Relaxed structures: Co2AgCu2

In Co2AgCu2, one Cu atom in 14 (next to 6 Co and 6 Cu) was replaced by Li, Al or Ni. All runs used one cell of 35 atoms, in which the atoms and the lattice relaxed.

Co2AgCu2 (R3m), spin-polarized, relaxed in r2SCAN:
{"group": "R3m", "cell": {"a": 2.589, "c": 32.638}, "sites": [["Ag", "3a", 0, 0, 0.4004], ["Co", "3a", 0, 0, 0.2014], ["Co", "3a", 0, 0, 0.9948], ["Cu", "3a", 0, 0, 0.5981], ["Cu", "3a", 0, 0, 0.8053]]}

Co2AgCu2 (R3m), spin-polarized, relaxed in PBEsol:
{"group": "R3m", "cell": {"a": 2.573, "c": 31.838}, "sites": [["Ag", "3a", 0, 0, 0.6], ["Co", "3a", 0, 0, 0.0053], ["Co", "3a", 0, 0, 0.7984], ["Cu", "3a", 0, 0, 0.1946], ["Cu", "3a", 0, 0, 0.4017]]}

Li substituting for Cu (next to 6 Co and 6 Cu) in Co2AgCu2 (R3m), 1 in 14, spin-polarized, relaxed in r2SCAN:
{"group": "R3", "cell": {"a": 6.855, "c": 32.684}, "sites": [["Ag", "3a", 0, 0, 0.3156], ["Ag", "9b", 0.0476, 0.238, 0.9798], ["Ag", "9b", 0.1433, 0.7149, 0.3139], ["Co", "3a", 0, 0, 0.5127], ["Co", "3a", 0, 0, 0.7197], ["Co", "9b", 0.0447, 0.2393, 0.3866], ["Co", "9b", 0.0484, 0.2405, 0.1803], ["Co", "9b", 0.1393, 0.711, 0.5126], ["Co", "9b", 0.1417, 0.7147, 0.7187], ["Cu", "3a", 0, 0, 0.9084], ["Cu", "9b", 0.0456, 0.237, 0.7829], ["Cu", "9b", 0.0498, 0.2381, 0.5756], ["Cu", "9b", 0.1417, 0.712, 0.1161], ["Cu", "9b", 0.1435, 0.7138, 0.9093], ["Li", "3a", 0, 0, 0.1161]]}

Li substituting for Cu (next to 6 Co and 6 Cu) in Co2AgCu2 (R3m), 1 in 14, spin-polarized, relaxed in PBEsol:
{"group": "R3", "cell": {"a": 6.808, "c": 31.878}, "sites": [["Ag", "3a", 0, 0, 0.5414], ["Ag", "9b", 0.0481, 0.8099, 0.2094], ["Ag", "9b", 0.1429, 0.4287, 0.5436], ["Co", "3a", 0, 0, 0.1373], ["Co", "3a", 0, 0, 0.3447], ["Co", "9b", 0.0435, 0.8049, 0.0114], ["Co", "9b", 0.0472, 0.8092, 0.8049], ["Co", "9b", 0.1372, 0.4271, 0.1372], ["Co", "9b", 0.1411, 0.4264, 0.3438], ["Cu", "3a", 0, 0, 0.9489], ["Cu", "9b", 0.046, 0.8084, 0.4079], ["Cu", "9b", 0.047, 0.8101, 0.6146], ["Cu", "9b", 0.1421, 0.4289, 0.741], ["Cu", "9b", 0.1446, 0.4285, 0.9483], ["Li", "3a", 0, 0, 0.741]]}

Al substituting for Cu (next to 6 Co and 6 Cu) in Co2AgCu2 (R3m), 1 in 14, spin-polarized, relaxed in r2SCAN:
{"group": "R3", "cell": {"a": 6.865, "c": 32.624}, "sites": [["Ag", "3a", 0, 0, 0.3149], ["Ag", "9b", 0.0476, 0.2381, 0.9799], ["Ag", "9b", 0.143, 0.7144, 0.3141], ["Al", "3a", 0, 0, 0.1162], ["Co", "3a", 0, 0, 0.5128], ["Co", "3a", 0, 0, 0.7196], ["Co", "9b", 0.0457, 0.2385, 0.3863], ["Co", "9b", 0.0481, 0.2382, 0.1801], ["Co", "9b", 0.1406, 0.7128, 0.5129], ["Co", "9b", 0.1445, 0.7153, 0.7189], ["Cu", "3a", 0, 0, 0.9085], ["Cu", "9b", 0.0458, 0.2358, 0.7829], ["Cu", "9b", 0.0479, 0.2377, 0.5756], ["Cu", "9b", 0.1429, 0.714, 0.9093], ["Cu", "9b", 0.1432, 0.7124, 0.1161]]}

Al substituting for Cu (next to 6 Co and 6 Cu) in Co2AgCu2 (R3m), 1 in 14, spin-polarized, relaxed in PBEsol:
{"group": "R3", "cell": {"a": 6.818, "c": 31.831}, "sites": [["Ag", "3a", 0, 0, 0.0291], ["Ag", "9b", 0.0475, 0.238, 0.6949], ["Ag", "9b", 0.143, 0.7145, 0.0286], ["Al", "3a", 0, 0, 0.8303], ["Co", "3a", 0, 0, 0.227], ["Co", "3a", 0, 0, 0.434], ["Co", "9b", 0.0441, 0.2381, 0.1006], ["Co", "9b", 0.0477, 0.2391, 0.8939], ["Co", "9b", 0.14, 0.7112, 0.227], ["Co", "9b", 0.1427, 0.7139, 0.4336], ["Cu", "3a", 0, 0, 0.6229], ["Cu", "9b", 0.0449, 0.2352, 0.497], ["Cu", "9b", 0.0486, 0.2382, 0.2898], ["Cu", "9b", 0.1428, 0.7112, 0.8303], ["Cu", "9b", 0.1434, 0.714, 0.6233]]}

Ni substituting for Cu (next to 6 Co and 6 Cu) in Co2AgCu2 (R3m), 1 in 14, spin-polarized, relaxed in r2SCAN:
{"group": "R3", "cell": {"a": 6.854, "c": 32.503}, "sites": [["Ag", "3a", 0, 0, 0.456], ["Ag", "9b", 0.0477, 0.2382, 0.1239], ["Ag", "9b", 0.1426, 0.714, 0.4568], ["Co", "3a", 0, 0, 0.6558], ["Co", "3a", 0, 0, 0.8624], ["Co", "9b", 0.0472, 0.236, 0.3217], ["Co", "9b", 0.0491, 0.2376, 0.529], ["Co", "9b", 0.1444, 0.7155, 0.6557], ["Co", "9b", 0.1452, 0.7142, 0.8632], ["Cu", "3a", 0, 0, 0.0521], ["Cu", "9b", 0.0464, 0.238, 0.7184], ["Cu", "9b", 0.0487, 0.2386, 0.9256], ["Cu", "9b", 0.1426, 0.7145, 0.0515], ["Cu", "9b", 0.1437, 0.7157, 0.259], ["Ni", "3a", 0, 0, 0.2591]]}

Ni substituting for Cu (next to 6 Co and 6 Cu) in Co2AgCu2 (R3m), 1 in 14, spin-polarized, relaxed in PBEsol:
{"group": "R3", "cell": {"a": 6.807, "c": 31.778}, "sites": [["Ag", "3a", 0, 0, 0.972], ["Ag", "9b", 0.0474, 0.8094, 0.638], ["Ag", "9b", 0.1428, 0.4285, 0.9711], ["Co", "3a", 0, 0, 0.5661], ["Co", "3a", 0, 0, 0.7731], ["Co", "9b", 0.0464, 0.8114, 0.232], ["Co", "9b", 0.0486, 0.8105, 0.4397], ["Co", "9b", 0.1439, 0.4288, 0.5662], ["Co", "9b", 0.1448, 0.4317, 0.7737], ["Cu", "3a", 0, 0, 0.3767], ["Cu", "9b", 0.0477, 0.8092, 0.0437], ["Cu", "9b", 0.0486, 0.8098, 0.8363], ["Cu", "9b", 0.1421, 0.4286, 0.3769], ["Cu", "9b", 0.143, 0.4278, 0.1697], ["Ni", "3a", 0, 0, 0.1698]]}
